Computed properties of Hf2Mo (P4/mmm)

This crystal was derived from Ta2Mo (P4/mmm) by replacing Ta by Hf.

We optimised the atoms and lattice with plane-wave r2SCAN in our DFT code, keeping the symmetry. For comparison we relaxed it with the hybrid HSE06 (our DFT code).

Computing times, on virtual CPUs of a shared AMD EPYC server
Method | k-points | One run
r2SCAN (our DFT code) | 11×11×4 | 54 s on 1 CPU
SCAN (VASP) | 11×11×4 | not given
mBEEF (VASP) | 11×11×4 | not given
HSE06 (our DFT code) | 9×9×3 | 33 s on 6 CPUs
PBEsol+DMFT (w2dynamics) | 12×12×4 | not given
One run is the wall time to compute the 6-atom cell from scratch, at fixed geometry with those k-points, plus any analysis of its bands, orbitals and charges, which differs between methods. DMFT's k-points and times are for primitive cells, which can have fewer atoms, and one run covers its bands and all the iterations of its loop.

The plasma energy is the unscreened one, from the bands' slopes on the Fermi surface, which was sampled on a fine grid of its own, and not on the k-mesh. It is not the plasmon's energy, which is shifted by transitions between bands. Among metals that have been measured, Drude fits to optical data mostly come within 10% of such values for simple and noble metals. They are up to about 40% lower for transition metals and their compounds, and lower still for strongly correlated ones. The mean over directions is a root mean square, and can be far from the value in any one direction: here the values in the basal plane and along c differ by a factor of up to 1.5. Spin-orbit coupling can matter with Hf: in tests on metals with 5d elements, it lowered the plasma energy by 5% typically and 17% at most. The product ρλ of resistivity and mean free path follows from the Fermi surface alone, which was sampled on a fine grid of its own, and not on the k-mesh. It assumes one mean free path λ for all electrons, and gives neither ρ nor λ by itself. The smaller it is, the less resistivity a thin film's or wire's surfaces add. As a guide to real films it is rough: among metals that have been measured, fits to resistivity against thickness match it for some, and are larger for most, at times tenfold. The mean over directions is a harmonic one, and can be far from the value in any one direction: here the values in the basal plane and along c differ by a factor of up to 2.7. Spin-orbit coupling can matter with Hf: in tests on W and Pt, it raised ρλ by 10 to 25%. HSE06 tends to make a metal's bands too wide and its moments too large, so a GGA is often nearer to measurement.

{"space_group": "P4/mmm (No. 123)", "abc_angstrom": [3.362, 3.362, 10.393], "angles": [90, 90, 90], "sites": [["Mo", "2h", 0.5, 0.5, 0.1644], ["Hf", "1a", 0, 0, 0], ["Hf", "1d", 0.5, 0.5, 0.5], ["Hf", "2g", 0, 0, 0.3051]]}

Method | Formation energy (eV/atom) | Volume per atom (Å³) | Drude plasma energy (mean over directions), in eV | Resistivity times mean free path, ρλ (mean over directions), in 10⁻¹⁶ Ω m²
r2SCAN | 0.048 | 19.58 | 5.02 | 7.74
HSE06 | 0.117 | 19.78 | n/a | n/a

It has no band gap in r2SCAN, and the states at the Fermi level are mainly Hf d and Mo d. It has none in HSE06 either. Dynamical mean-field theory (PBEsol+DMFT in w2dynamics; U = 3.2 eV and J = 0.53 eV on Mo d) describes the paramagnet at 600 K. Such results depend on U and J. The paramagnet is a Fermi liquid. It has a mass enhancement of 1.1 and no large unscreened d moment.

At 0 K, PBEsol in our DFT code finds an imaginary vibration in a supercell of 192 atoms, which may only come from too few k-points, though PBEsol in the program VASP finds no imaginary vibration at the zone centre. In r2SCAN it is unstable against its elements.